Relaxed structures from a DFT study of As on Y's site in Y3Al5O12 (Ia-3d)

They can include metastable forms and reference structures, such as a clean host or a free molecule. Learned potentials proposed many of the starting structures, and made any amorphous part.

A periodic cell (Al20AsO48Y11, charge +2), relaxed in r2SCAN:
80
Lattice="6.0052 6.0052 -6.0052 6.0052 6.0052 6.0052 6.0052 -6.0052 -6.0052" pbc="T T T"
O 12.101 0.582 -10.005
Al 10.645 0 -9.028
Al 9.04 2.967 -9.016
O 13.204 2.299 -8.497
O 9.474 1.179 -8.439
Al 11.933 3.028 -7.441
O 8.448 3.311 -7.254
O 7.772 -0.389 -6.63
O 6.575 -4.207 -6.381
O 12.607 4.221 -6.35
O 11.382 1.778 -6.34
Al 9.039 4.478 -6.057
Al 8.993 -1.522 -6.02
Y 8.979 1.482 -5.999
Y 15.035 4.525 -5.981
Al 11.998 6.001 -6.004
Al 11.983 0.013 -5.936
O 6.567 1.756 -5.698
O 7.832 5.625 -5.632
O 10.236 -0.399 -5.451
O 13.795 6.369 -5.392
O 8.398 -2.659 -4.773
O 14.419 2.657 -4.792
O 9.586 3.376 -4.789
Y 6.037 -2.946 -4.539
Al 5.976 2.957 -4.537
Y 11.991 3.032 -4.48
O 6.37 -0.62 -4.243
O 12.403 0.61 -4.231
O 11.54 5.406 -4.201
O 8.669 1.159 -3.643
O 15.492 4.81 -3.603
O 9.051 7.156 -3.462
O 4.758 2.356 -3.396
O 7.175 3.385 -3.383
O 13.248 8.385 -3.393
Al 8.906 2.96 -3.055
Al 9.032 -2.933 -2.987
Y 4.508 0 -3.006
Al 7.496 -0.002 -3.025
Y 10.507 0.003 -3.009
Al 3.02 3.005 -3.011
Al 10.378 5.972 -3.003
Y 13.512 6 -3.008
O 4.829 -2.403 -2.662
O 10.738 2.486 -2.642
O 13.237 3.617 -2.64
As 7.502 6.442 -2.579
O 8.619 -1.222 -2.398
O 2.62 1.21 -2.395
O 8.939 4.978 -2.428
O 6.392 0.611 -1.794
O 5.959 5.541 -1.838
O 11.545 6.576 -1.827
Y 6.048 2.934 -1.539
Al 11.994 3.013 -1.52
Y 12.037 9.01 -1.521
O 8.436 2.63 -1.204
O 3.643 3.391 -1.236
O 9.642 8.677 -1.227
O 4.257 -0.393 -0.653
O 7.823 6.512 -0.723
O 10.283 0.364 -0.52
O 11.35 4.226 -0.405
Al 0.105 -0.052 -0.073
Y 2.962 1.452 -0.07
Al 9.027 1.489 0.007
Al 11.98 5.999 -0.037
Al 9.089 7.572 0.018
Y 8.982 4.471 0.05
O 6.621 4.239 0.349
O 5.365 1.765 0.39
O 11.434 10.234 0.368
O 10.187 6.348 0.599
O 9.676 2.598 1.223
Al 6.021 2.99 1.478
O 8.648 4.768 2.38
O 4.776 3.551 2.601
Al 7.52 5.986 2.993
O 6.343 5.366 4.148

A periodic cell (Al20AsO48Y11), relaxed in r2SCAN:
80
Lattice="6.0052 6.0052 -6.0052 6.0052 6.0052 6.0052 6.0052 -6.0052 -6.0052" pbc="T T T"
O 11.641 0.66 -10.252
Al 10.559 -0.001 -9.037
O 13.228 2.315 -8.579
O 9.393 1.196 -8.421
Al 11.978 2.994 -7.482
O 8.423 3.338 -7.233
O 7.789 -0.393 -6.61
O 6.61 -4.216 -6.408
O 11.39 1.775 -6.359
O 12.615 4.203 -6.375
Al 8.998 -1.531 -6.004
Al 11.968 -0.016 -6
Y 8.988 1.483 -6.002
Al 9.009 4.49 -6.021
Y 15.031 4.51 -5.99
Al 6.032 5.99 -5.993
O 6.59 1.766 -5.665
O 7.794 5.631 -5.539
O 10.214 -0.397 -5.402
O 13.797 6.359 -5.397
O 8.398 -2.669 -4.776
O 14.409 2.627 -4.801
O 9.612 3.365 -4.798
Y 6 -3.043 -4.536
Al 6.002 2.98 -4.514
Y 11.998 3.007 -4.496
O 6.369 -0.611 -4.225
O 12.398 0.589 -4.247
O 11.616 5.398 -4.221
O 8.662 1.179 -3.624
O 15.407 4.784 -3.609
O 9.302 7.194 -3.507
O 4.77 2.375 -3.39
O 7.217 3.455 -3.376
O 13.231 8.393 -3.386
Y 4.503 -0.009 -3.006
Al 7.505 -0.005 -3.015
Y 10.512 -0.003 -3.002
Al 3.006 2.994 -3.006
Al 8.973 3.003 -3.015
Al 10.481 5.961 -2.988
Y 13.519 5.997 -3.006
Al 15.02 8.987 -3.011
O 4.812 -2.423 -2.652
As 7.575 6.309 -2.699
O 10.788 2.399 -2.647
O 13.225 3.609 -2.649
O 8.624 -1.239 -2.41
O 2.625 1.203 -2.406
O 9.347 4.777 -2.351
O 6.38 0.593 -1.793
O 5.672 5.439 -1.782
O 11.632 6.585 -1.798
Y 6.028 3.013 -1.542
Al 12.007 3.001 -1.52
Y 12.033 9.012 -1.511
O 8.405 2.606 -1.208
O 3.602 3.358 -1.22
O 9.633 8.659 -1.217
O 7.807 6.436 -0.704
O 4.237 -0.392 -0.625
O 10.226 0.355 -0.612
O 11.402 4.201 -0.372
Al 6.001 -0.004 -0.007
Y 2.971 1.454 -0.019
Al 9.012 1.482 0
Y 9.008 4.473 -0.019
Al 12.007 5.987 -0.012
Al 9.05 7.53 -0.002
O 5.392 1.781 0.364
O 6.626 4.226 0.356
O 11.406 10.21 0.367
O 10.205 6.353 0.59
O 9.61 2.63 1.204
Al 6.017 2.994 1.481
O 8.648 4.775 2.396
O 4.793 3.581 2.615
Al 3.034 3.022 3.003
Al 7.508 5.985 2.996
O 6.352 5.377 4.183

A periodic cell (Al20AsO48Y11, charge +1, atomic moments summing to 0.9 μB), relaxed in r2SCAN:
80
Lattice="6.0052 6.0052 -6.0052 6.0052 6.0052 6.0052 6.0052 -6.0052 -6.0052" pbc="T T T"
O 11.794 0.649 -10.182
Al 10.574 0.019 -9.05
Al 9.023 2.984 -9.016
O 13.201 2.268 -8.534
O 9.414 1.196 -8.423
Al 11.944 3.018 -7.459
O 8.43 3.334 -7.242
O 7.783 -0.388 -6.614
O 6.602 -4.202 -6.399
O 12.614 4.215 -6.369
O 11.389 1.782 -6.347
Al 8.994 -1.528 -6.008
Al 11.97 0.007 -5.961
Y 8.985 1.493 -5.994
Al 9.02 4.488 -6.03
Y 15.031 4.514 -5.982
Al 6.067 5.982 -6.011
O 6.586 1.768 -5.678
O 7.813 5.636 -5.576
O 10.224 -0.394 -5.433
O 13.794 6.36 -5.393
O 8.394 -2.662 -4.765
O 14.413 2.639 -4.795
O 9.606 3.369 -4.794
Y 6.009 -2.99 -4.541
Al 5.997 2.98 -4.523
Y 11.993 3.027 -4.497
O 6.369 -0.614 -4.233
O 12.404 0.599 -4.242
O 11.588 5.406 -4.211
O 8.665 1.175 -3.627
O 15.439 4.799 -3.606
O 9.2 7.18 -3.469
O 4.77 2.372 -3.393
O 7.204 3.436 -3.375
O 13.239 8.402 -3.393
Al 9.053 -2.956 -2.998
Y 4.51 0 -3.005
Al 7.5 -0.002 -3.019
Y 10.508 0.008 -2.998
Al 3.016 3.003 -3.006
Al 8.951 3.001 -3.027
Al 10.444 5.963 -2.986
Y 13.514 6.002 -3.01
O 4.819 -2.407 -2.659
O 13.232 3.617 -2.651
O 10.774 2.429 -2.646
As 7.499 6.405 -2.612
O 8.616 -1.237 -2.406
O 2.627 1.21 -2.401
O 9.24 4.822 -2.352
O 6.385 0.604 -1.793
O 5.813 5.544 -1.829
O 11.607 6.592 -1.811
Y 6.044 2.964 -1.542
Al 12.007 3.01 -1.524
Y 12.037 9.02 -1.513
O 8.413 2.607 -1.203
O 3.629 3.385 -1.228
O 9.63 8.668 -1.224
O 7.816 6.478 -0.736
O 4.241 -0.387 -0.632
O 10.25 0.361 -0.568
O 11.385 4.215 -0.389
Al 5.995 0 -0.002
Y 2.969 1.465 -0.038
Al 9.015 1.483 0.007
Y 9.006 4.464 0.003
Al 11.998 5.999 -0.022
Al 9.075 7.554 0.011
O 6.622 4.244 0.337
O 5.382 1.777 0.38
O 11.416 10.221 0.363
O 10.196 6.349 0.591
O 9.64 2.617 1.211
Al 6.023 3.002 1.473
O 8.649 4.779 2.387
O 4.793 3.576 2.607
Al 7.515 5.99 2.998
O 6.349 5.384 4.175

A periodic cell (Al20AsO48Y11), relaxed in r2SCAN:
80
Lattice="6.0052 6.0052 -6.0052 6.0052 6.0052 6.0052 6.0052 -6.0052 -6.0052" pbc="T T T"
O 11.685 0.615 -10.219
Al 10.553 -0.001 -9.014
Al 9.017 2.996 -9.009
Al 14.996 3.003 -9.003
O 13.23 2.427 -8.625
O 9.399 1.205 -8.41
Al 12.005 3.004 -7.501
O 8.411 3.363 -7.224
O 7.79 -0.372 -6.615
O 6.616 -4.217 -6.385
O 11.405 1.784 -6.376
O 12.609 4.221 -6.368
Al 9.009 -1.505 -6.012
Y 9.01 1.497 -6.011
Al 9.016 4.496 -6.008
Y 15.017 4.507 -6.006
Al 6.019 5.999 -5.999
O 6.604 1.785 -5.645
O 10.232 -0.375 -5.419
O 7.794 5.622 -5.421
O 13.797 6.375 -5.402
O 8.407 -2.632 -4.792
O 14.415 2.636 -4.795
O 9.618 3.368 -4.792
Y 6.02 -3.018 -4.497
Al 6.002 3.005 -4.514
Y 12.011 3.003 -4.506
O 6.376 -0.603 -4.223
O 12.383 0.605 -4.223
O 11.624 5.406 -4.213
O 8.64 1.211 -3.612
O 15.405 4.795 -3.607
O 9.314 7.198 -3.6
O 4.795 2.397 -3.377
O 7.225 3.592 -3.386
O 13.23 8.398 -3.372
Y 4.507 -0.002 -3.004
Al 7.505 -0.001 -3.006
Y 10.512 -0.001 -3.006
Al 3.012 3.004 -3.007
Al 8.993 3 -3.015
As 7.539 5.992 -2.986
Al 10.481 6.007 -3.006
Y 13.518 6.003 -3.005
O 4.791 -2.398 -2.633
O 10.788 2.42 -2.633
O 13.231 3.609 -2.639
O 8.644 -1.209 -2.399
O 2.634 1.216 -2.405
O 9.309 4.815 -2.409
O 6.377 0.604 -1.788
O 5.686 5.39 -1.802
O 11.624 6.602 -1.795
Y 6.017 3.008 -1.508
Al 12.015 3.007 -1.504
Y 12.01 9.007 -1.506
O 8.408 2.632 -1.219
O 3.613 3.373 -1.221
O 9.621 8.643 -1.221
O 4.217 -0.37 -0.608
O 10.232 0.374 -0.596
O 7.795 6.385 -0.614
O 11.397 4.217 -0.377
Al 6 0.002 0
Y 2.986 1.495 0
Al 9.01 1.502 -0.001
Y 8.994 4.504 0.004
Al 6.017 6.011 -0.012
Al 12.004 6.001 -0.004
Al 9.015 7.514 -0.01
O 5.394 1.785 0.374
O 6.615 4.217 0.373
O 11.404 10.225 0.363
O 10.218 6.373 0.601
O 9.616 2.629 1.215
Al 6.009 2.998 1.5
O 8.638 4.786 2.398
O 4.783 3.589 2.627
Al 7.509 6.004 2.999
O 6.373 5.398 4.211

A periodic cell (Al40AsO96Y23, charge +2), relaxed in r2SCAN:
160
Lattice="0 0 -12.0104 0 12.0104 0 12.0104 0 0" pbc="T T T"
Al 9.016 1.487 -11.978
Al 3.007 4.48 -11.99
Y 9.005 4.499 -12.009
Al 6.005 5.996 -12.009
Al 5.991 12 -12.007
O 0.595 7.762 -11.681
O 5.357 1.76 -11.593
O 6.618 4.198 -11.626
O 11.434 10.222 -11.649
O 1.826 11.62 -11.621
O 7.78 0.356 -11.377
O 4.227 5.608 -11.39
O 10.221 6.365 -11.413
O 9.671 2.598 -10.766
O 8.414 8.654 -10.797
O 3.585 9.372 -10.798
O 2.394 3.34 -10.748
Al 6.029 2.974 -10.502
Y 0.029 3.063 -10.526
Y 5.992 9.006 -10.517
Al 11.985 8.958 -10.543
O 0.371 5.385 -10.229
O 6.366 6.62 -10.206
O 5.531 11.41 -10.193
O 0.092 0.588 -9.989
O 8.648 4.781 -9.607
O 2.666 7.17 -9.626
O 9.489 10.826 -9.608
O 3.051 1.161 -9.447
O 7.248 2.375 -9.359
O 4.787 3.541 -9.377
O 10.768 8.372 -9.395
O 1.178 9.403 -9.398
Al 2.905 8.962 -9.067
Al 10.635 0.017 -9.023
Al 9.036 2.996 -9.003
Al 3.034 3.081 -8.977
Al 1.497 6.005 -9.02
Y 4.515 6.014 -9.012
Al 7.514 6.004 -9.005
Y 10.503 6.027 -9.018
Al 9.027 9.011 -9.017
Al 4.383 11.986 -8.988
Y 7.509 12.008 -9.01
O 7.239 9.641 -8.652
As 1.499 0.441 -8.571
O 10.829 3.622 -8.648
O 4.739 8.529 -8.643
O 1.186 2.293 -8.474
O 9.475 1.199 -8.411
O 2.605 4.774 -8.4
O 8.632 7.227 -8.392
O 2.932 11.006 -8.421
O 5.542 0.595 -7.808
O 6.377 5.383 -7.798
O 0.38 6.614 -7.799
O 11.959 11.566 -7.837
Y 0.049 8.958 -7.552
Y 6.03 3.029 -7.494
Al 6.004 9.04 -7.521
Al 11.927 3.042 -7.429
O 3.632 2.679 -7.217
O 8.435 3.36 -7.217
O 2.422 8.659 -7.223
O 9.66 9.425 -7.247
O 1.827 0.529 -6.724
O 10.232 5.639 -6.615
O 4.226 6.379 -6.636
O 7.77 11.659 -6.633
O 0.607 4.232 -6.358
O 6.598 7.812 -6.397
O 5.349 10.251 -6.407
O 11.388 1.79 -6.331
Al 5.981 0.004 -6.011
Y 8.987 1.514 -5.978
Al 3.092 1.578 -5.969
Y 3.012 4.537 -5.968
Al 9.014 4.516 -5.999
Al 0.004 6.021 -6
Al 6.013 6.014 -6.006
Al 3.02 7.513 -6.019
Y 9.017 7.518 -6.013
Al 8.987 10.516 -6.033
Al 11.981 0.027 -5.928
Y 2.979 10.49 -5.949
O 11.417 7.806 -5.654
O 0.614 10.269 -5.664
O 6.583 1.79 -5.647
O 5.405 4.227 -5.624
O 10.229 11.64 -5.463
O 4.189 0.359 -5.385
O 7.796 5.65 -5.412
O 1.8 6.388 -5.41
O 2.401 2.647 -4.777
O 9.614 3.383 -4.781
O 3.618 8.644 -4.801
O 8.399 9.391 -4.809
Al 6.003 3.008 -4.491
Y 12.006 3.039 -4.471
Al 0.001 9.026 -4.527
Y 6.013 9.008 -4.508
O 0.403 0.609 -4.238
O 11.648 5.403 -4.222
O 5.638 6.615 -4.221
O 6.37 11.412 -4.226
O 8.641 1.21 -3.625
O 3.37 4.784 -3.603
O 9.38 7.222 -3.619
O 2.638 10.788 -3.623
O 4.785 2.391 -3.368
O 7.222 3.595 -3.357
O 1.215 8.409 -3.402
O 10.79 9.626 -3.4
Al 7.504 0.004 -3.004
Al 3.004 3.006 -2.987
Al 9.005 3.001 -2.993
Y 1.504 6.007 -2.999
Al 4.511 5.996 -3.003
Y 7.509 6.007 -3
Al 10.507 6.004 -3.011
Al 3.011 8.987 -3.008
Al 9.013 9.008 -3.011
Al 1.512 11.998 -3.009
Y 4.515 11.999 -2.981
Y 10.501 12.004 -3
O 10.792 2.37 -2.629
O 1.208 3.596 -2.619
O 7.228 8.413 -2.638
O 4.797 9.604 -2.641
O 2.626 1.208 -2.394
O 9.38 4.786 -2.392
O 3.373 7.206 -2.411
O 8.651 10.812 -2.388
O 6.386 0.616 -1.78
O 5.638 5.387 -1.784
O 11.645 6.596 -1.8
O 0.341 11.391 -1.845
Y 6 2.993 -1.489
Al 11.997 2.987 -1.494
Y 0.006 8.985 -1.527
Al 6.01 9.004 -1.5
O 8.421 2.61 -1.194
O 3.6 3.353 -1.201
O 9.622 8.637 -1.222
O 2.411 9.337 -1.247
O 1.792 5.605 -0.597
O 7.79 6.369 -0.594
O 4.249 11.624 -0.636
O 10.28 0.363 -0.479
O 11.402 4.206 -0.363
O 5.397 7.785 -0.37
O 6.605 10.221 -0.353
O 0.581 1.782 -0.345
Y 2.959 1.456 -0.052
Al 3.032 10.475 -0.052
Al 0.104 11.948 -0.063
Al 12.008 6 -0.019
Y 3.001 7.482 -0.019
Al 9.01 7.507 -0.004
Y 9.026 10.502 -0.003

A periodic cell (Al40AsO96Y23), relaxed in r2SCAN:
160
Lattice="0 0 -12.0104 0 12.0104 0 12.0104 0 0" pbc="T T T"
Al 9.006 1.502 -12.008
Al 2.998 4.486 -11.995
Y 9.004 4.508 -12.008
Al 6.002 6.001 -12.007
Y 2.993 7.496 -12.001
Y 9.019 10.514 -12.003
Al 0.019 12.007 -11.991
Al 5.997 12.007 -12.002
O 0.594 7.782 -11.666
O 5.376 1.779 -11.613
O 6.612 4.211 -11.636
O 11.399 10.219 -11.644
O 1.784 11.644 -11.547
O 7.786 0.372 -11.398
O 4.219 5.618 -11.4
O 10.218 6.376 -11.411
O 9.597 2.647 -10.798
O 2.396 3.348 -10.763
O 8.399 8.645 -10.795
O 3.613 9.378 -10.796
Al 6.014 2.996 -10.505
Y 11.992 2.972 -10.531
Y 5.998 9.012 -10.505
Al 12.008 8.994 -10.519
O 11.62 0.685 -10.26
O 0.369 5.399 -10.227
O 6.372 6.608 -10.217
O 5.612 11.411 -10.209
O 8.645 4.795 -9.602
O 2.668 7.191 -9.62
O 9.401 10.809 -9.607
O 3.301 1.203 -9.478
O 7.224 2.398 -9.367
O 4.796 3.598 -9.373
O 10.776 8.4 -9.386
O 1.218 9.459 -9.379
Y 7.517 0.001 -9.009
Al 10.559 0.024 -9.033
Al 3.039 3.043 -8.994
Al 9.012 3.001 -9.01
Al 1.502 6.012 -9.019
Y 4.511 6.019 -9.005
Al 7.509 6.008 -9.002
Y 10.512 6.025 -9.018
Al 2.973 9.021 -9.014
Al 9.014 9.017 -9.01
Al 4.483 11.973 -8.972
As 1.571 0.333 -8.687
O 1.22 2.322 -8.563
O 10.812 3.604 -8.648
O 4.788 8.417 -8.633
O 7.224 9.624 -8.637
O 9.389 1.218 -8.402
O 2.616 4.776 -8.403
O 8.633 7.227 -8.395
O 3.351 10.792 -8.335
O 5.629 0.607 -7.785
O 6.378 5.398 -7.787
O 0.374 6.606 -7.798
O 11.667 11.468 -7.773
Y 6.023 3.015 -7.498
Al 11.971 3.014 -7.479
Y 0.03 9.041 -7.545
Al 6.008 9.014 -7.504
O 3.629 2.664 -7.209
O 8.411 3.375 -7.218
O 2.401 8.628 -7.204
O 9.618 9.395 -7.223
O 1.811 0.455 -6.718
O 10.227 5.639 -6.614
O 4.22 6.37 -6.607
O 7.788 11.651 -6.607
O 11.392 1.794 -6.356
O 0.607 4.219 -6.377
O 6.608 7.795 -6.373
O 5.407 10.226 -6.366
Al 6.005 -0.001 -6.002
Al 11.959 0.001 -5.991
Al 3.054 1.538 -5.99
Y 8.997 1.508 -5.998
Y 3.01 4.516 -5.985
Al 9.01 4.514 -6.003
Al 0.004 6.022 -6.013
Al 6.012 6.008 -6
Al 3.008 7.503 -5.998
Y 9.02 7.518 -6.012
Y 3.013 10.486 -6.014
Al 8.998 10.513 -6.008
O 11.418 7.809 -5.653
O 6.601 1.792 -5.631
O 5.406 4.222 -5.625
O 0.625 10.259 -5.644
O 4.203 0.361 -5.4
O 7.797 5.644 -5.399
O 1.794 6.37 -5.395
O 10.21 11.644 -5.392
O 2.398 2.633 -4.788
O 9.608 3.38 -4.789
O 3.618 8.641 -4.79
O 8.396 9.381 -4.793
Al 6.004 3.007 -4.492
Y 12.004 3.018 -4.5
Al 0.007 9.023 -4.52
Y 6.013 9.008 -4.498
O 0.393 0.604 -4.248
O 11.641 5.406 -4.227
O 5.636 6.61 -4.212
O 6.368 11.415 -4.211
O 8.632 1.222 -3.609
O 3.372 4.785 -3.604
O 9.377 7.224 -3.613
O 2.638 10.792 -3.608
O 4.785 2.394 -3.369
O 7.216 3.61 -3.362
O 1.218 8.408 -3.388
O 10.794 9.615 -3.389
Al 7.505 0.007 -2.997
Y 10.503 0.002 -2.993
Al 2.999 3.001 -2.991
Al 9.002 3.006 -3.001
Y 1.501 6.01 -2.998
Al 4.505 5.999 -2.997
Y 7.506 6.009 -3
Al 10.508 6.009 -3.01
Al 3.005 9.002 -3
Al 9.01 9.011 -3.005
Al 1.498 12 -3.004
Y 4.503 12 -2.983
O 10.794 2.401 -2.644
O 1.209 3.614 -2.643
O 7.223 8.404 -2.629
O 4.795 9.608 -2.631
O 2.628 1.211 -2.403
O 9.377 4.794 -2.4
O 3.37 7.213 -2.403
O 8.638 10.799 -2.4
O 6.377 0.614 -1.779
O 5.635 5.393 -1.783
O 11.643 6.602 -1.795
O 0.339 11.4 -1.819
Y 5.995 2.996 -1.49
Al 12.004 3.012 -1.509
Y 0.006 9.018 -1.511
Al 6.007 9.006 -1.494
O 8.402 2.635 -1.214
O 3.594 3.358 -1.206
O 9.614 8.642 -1.219
O 2.407 9.353 -1.224
O 10.218 0.374 -0.61
O 1.786 5.616 -0.599
O 7.788 6.377 -0.602
O 4.231 11.633 -0.608
O 0.608 1.804 -0.393
O 11.395 4.214 -0.367
O 5.397 7.787 -0.365
O 6.609 10.223 -0.362
Y 2.958 1.465 -0.002
Al 12.007 6.003 -0.004
Al 9.004 7.513 -0.001
Al 2.999 10.499 -0.01

A periodic cell (Al40AsO96Y23, charge +1, atomic moments summing to 0.9 μB), relaxed in r2SCAN:
160
Lattice="0 0 -12.0104 0 12.0104 0 12.0104 0 0" pbc="T T T"
Al 9.005 1.498 -11.999
Al 2.998 4.483 -11.985
Al 6.002 6.001 -12.005
Y 3 7.495 -12.008
Al 0.05 11.993 -12.007
Al 5.994 12.005 -11.999
O 0.598 7.779 -11.667
O 5.366 1.773 -11.603
O 6.615 4.207 -11.633
O 11.409 10.223 -11.643
O 1.798 11.635 -11.57
O 7.783 0.368 -11.389
O 4.221 5.615 -11.392
O 10.219 6.375 -11.41
O 9.627 2.626 -10.786
O 8.407 8.65 -10.795
O 3.606 9.375 -10.795
O 2.393 3.34 -10.747
Al 6.021 2.988 -10.504
Y 12.008 3.022 -10.543
Y 5.997 9.008 -10.509
Al 12.003 8.987 -10.525
O 11.77 0.662 -10.19
O 0.368 5.396 -10.227
O 6.37 6.614 -10.211
O 5.585 11.411 -10.198
O 8.644 4.792 -9.604
O 2.663 7.189 -9.615
O 9.428 10.82 -9.607
O 3.201 1.182 -9.446
O 7.234 2.393 -9.364
O 4.797 3.576 -9.373
O 10.777 8.39 -9.388
O 1.206 9.449 -9.382
Y 7.506 0.001 -9.006
Al 10.567 0.036 -9.049
Al 9.016 3.003 -9.007
Al 3.052 3.06 -8.987
Al 1.499 6.01 -9.017
Y 4.513 6.022 -9.002
Al 7.511 6.011 -9
Y 10.506 6.028 -9.018
Al 2.955 9.012 -9.024
Al 9.02 9.019 -9.013
Al 4.445 11.968 -8.971
O 10.815 3.614 -8.651
As 1.495 0.409 -8.603
O 4.773 8.446 -8.634
O 7.232 9.629 -8.64
O 1.177 2.275 -8.523
O 9.414 1.215 -8.403
O 2.606 4.77 -8.402
O 8.636 7.232 -8.392
O 3.253 10.821 -8.343
O 5.599 0.604 -7.793
O 6.38 5.395 -7.788
O 0.375 6.612 -7.796
O 11.812 11.575 -7.826
Y 0.048 8.986 -7.551
Y 6.029 3.021 -7.493
Al 11.935 3.029 -7.451
Al 6.01 9.019 -7.51
O 3.627 2.674 -7.211
O 8.419 3.373 -7.216
O 2.4 8.624 -7.201
O 9.648 9.415 -7.235
O 1.823 0.484 -6.732
O 10.229 5.639 -6.611
O 4.222 6.371 -6.614
O 7.78 11.654 -6.614
O 0.604 4.224 -6.369
O 6.608 7.801 -6.378
O 5.388 10.231 -6.381
O 11.386 1.797 -6.333
Al 5.998 0 -6.004
Y 8.984 1.514 -5.986
Al 3.077 1.555 -5.98
Y 3.011 4.527 -5.975
Al 9.01 4.516 -5.998
Al 0.002 6.02 -6.003
Al 6.013 6.012 -5.999
Al 3.013 7.5 -5.996
Y 9.019 7.517 -6.011
Y 3.006 10.475 -5.989
Al 8.993 10.514 -6.019
Al 11.963 0.02 -5.947
O 0.61 10.27 -5.668
O 6.595 1.791 -5.634
O 5.405 4.225 -5.624
O 11.421 7.808 -5.649
O 4.198 0.356 -5.394
O 7.797 5.649 -5.4
O 1.793 6.373 -5.394
O 10.217 11.645 -5.431
O 2.399 2.637 -4.784
O 9.608 3.384 -4.782
O 3.621 8.638 -4.79
O 8.399 9.386 -4.8
Al 6.004 3.009 -4.491
Y 12.003 3.033 -4.48
Al 0.005 9.033 -4.525
Y 6.012 9.007 -4.498
O 0.398 0.606 -4.237
O 11.641 5.406 -4.222
O 5.636 6.611 -4.212
O 6.37 11.413 -4.215
O 8.634 1.219 -3.612
O 3.372 4.785 -3.601
O 9.378 7.227 -3.615
O 2.635 10.791 -3.612
O 4.784 2.396 -3.369
O 7.216 3.607 -3.358
O 1.216 8.415 -3.394
O 10.793 9.626 -3.393
Al 7.502 0.007 -2.996
Y 10.501 0.005 -2.986
Al 3.001 3.003 -2.987
Al 9 3.008 -2.995
Y 1.501 6.012 -2.996
Al 4.507 6 -2.995
Y 7.507 6.011 -2.996
Al 10.507 6.012 -3.008
Al 3.006 8.999 -2.999
Al 9.012 9.012 -3.007
Al 1.504 12 -2.998
Y 4.507 12 -2.979
O 10.791 2.393 -2.636
O 1.21 3.613 -2.634
O 7.225 8.411 -2.632
O 4.795 9.608 -2.632
O 2.628 1.211 -2.395
O 9.377 4.795 -2.396
O 3.369 7.212 -2.403
O 8.644 10.807 -2.393
O 6.378 0.615 -1.775
O 5.635 5.392 -1.78
O 11.644 6.605 -1.795
O 0.34 11.402 -1.818
Y 5.994 2.996 -1.491
Al 12.001 3.01 -1.507
Y 0.003 9.009 -1.512
Al 6.007 9.006 -1.494
O 8.406 2.629 -1.206
O 3.593 3.358 -1.199
O 9.616 8.641 -1.221
O 2.406 9.351 -1.229
O 10.242 0.373 -0.558
O 1.788 5.613 -0.592
O 7.789 6.376 -0.597
O 4.237 11.63 -0.617
O 0.603 1.806 -0.382
O 11.393 4.218 -0.369
O 5.398 7.786 -0.366
O 6.607 10.223 -0.358
Y 2.957 1.456 -0.02
Y 9.002 4.509 -0.001
Al 12.007 6.009 -0.009
Al 9.007 7.513 -0.002
Al 3.011 10.492 -0.02
Y 9.017 10.508 0.001

A periodic cell (Al20AsO48Y11), relaxed in r2SCAN:
80
Lattice="6.0052 6.0052 -6.0052 6.0052 6.0052 6.0052 6.0052 -6.0052 -6.0052" pbc="T T T"
O 11.665 0.661 -10.238
Al 10.535 0.017 -9.057
O 13.208 2.286 -8.568
O 9.384 1.204 -8.428
Al 11.963 3.007 -7.48
O 8.421 3.341 -7.241
O 7.786 -0.386 -6.619
O 6.607 -4.211 -6.401
O 11.384 1.787 -6.357
O 12.617 4.21 -6.382
Al 8.994 -1.525 -6.012
Al 11.974 0.003 -5.98
Y 8.986 1.489 -6.002
Al 9.011 4.492 -6.029
Y 15.025 4.506 -6.002
Al 6.04 5.992 -6.003
O 6.591 1.772 -5.672
O 7.796 5.633 -5.564
O 10.218 -0.392 -5.425
O 13.8 6.357 -5.398
O 8.384 -2.647 -4.776
O 14.409 2.63 -4.803
O 9.611 3.369 -4.801
Y 6 -3.019 -4.538
Al 6.004 2.985 -4.521
Y 11.993 3.018 -4.501
O 6.365 -0.604 -4.234
O 12.396 0.593 -4.241
O 11.615 5.4 -4.224
O 8.66 1.181 -3.63
O 15.407 4.786 -3.609
O 9.351 7.235 -3.568
O 4.772 2.38 -3.395
O 7.217 3.457 -3.377
O 13.23 8.403 -3.398
Y 4.502 -0.001 -3.009
Al 7.505 -0.006 -3.023
Y 10.507 0.001 -3.004
Al 3.006 2.995 -3.005
Al 8.981 3.017 -3.015
Al 10.457 5.975 -3.001
Y 13.503 6.001 -3.011
O 4.809 -2.412 -2.658
As 7.441 6.311 -2.692
O 10.794 2.386 -2.65
O 13.226 3.611 -2.65
O 8.617 -1.248 -2.416
O 2.626 1.209 -2.409
O 9.395 4.75 -2.333
O 6.383 0.595 -1.799
O 5.709 5.516 -1.813
O 11.627 6.593 -1.808
Y 6.037 2.98 -1.545
Al 12.006 3 -1.522
Y 12.029 9.012 -1.521
O 8.401 2.599 -1.212
O 3.617 3.371 -1.224
O 9.627 8.651 -1.228
O 7.787 6.443 -0.695
O 4.241 -0.389 -0.626
O 10.229 0.355 -0.603
O 11.411 4.203 -0.372
Al 6.002 -0.002 -0.008
Y 2.982 1.462 0.008
Al 9.011 1.483 -0.001
Y 9.016 4.476 -0.045
Al 12.002 5.995 -0.023
Al 9.045 7.531 -0.006
O 6.616 4.237 0.332
O 5.408 1.783 0.356
O 11.406 10.215 0.361
O 10.202 6.355 0.582
O 9.615 2.633 1.197
Al 6.018 3.006 1.469
O 8.643 4.78 2.392
O 4.802 3.609 2.602
Al 3.052 3.01 2.987
Al 9.011 2.99 2.985
Al 7.508 5.991 2.999
O 6.349 5.382 4.181
